Relaxed structures: TaPtAs2Br2

In TaPtAs2Br2, every Br atom was replaced by Cl or I. Each began in the structure of TaPtAs2Br2, and the atoms and the lattice relaxed within its symmetry.

TaPtAs2Cl2 (Pm), held on the lattice of TaPtAs2Br2, relaxed in PBE+D3(BJ) (GPAW):
{"group": "Pm", "cell": {"a": 5.915, "b": 3.261, "c": 7.461, "beta": 111.54}, "sites": [["As", "1a", 0.2727, 0, 0.7926], ["As", "1b", 0.6473, 0.5, 0.7153], ["Cl", "1a", 0.7856, 0, 0.315], ["Cl", "1b", 0.2659, 0.5, 0.1928], ["Pt", "1a", 0.9276, 0, 0.9328], ["Ta", "1b", 0.6009, 0.5, 0.0514]]}
